Relaxed structures: Zr2Ir

In Zr2Ir, every Zr atom was replaced by Al or Hf. Each began in the structure of Zr2Ir, and the atoms and the lattice relaxed within its symmetry.

Zr2Ir (I4/mcm), relaxed in LDA:
{"group": "I4/mcm", "cell": {"a": 6.414, "c": 5.594}, "sites": [["Ir", "4a", 0, 0, 0.25], ["Zr", "8h", 0.1676, 0.3324, 0.5]]}

Hf2Ir (I4/mcm), relaxed in LDA:
{"group": "I4/mcm", "cell": {"a": 6.347, "c": 5.611}, "sites": [["Hf", "8h", 0.1715, 0.3285, 0.5], ["Ir", "4a", 0, 0, 0.25]]}
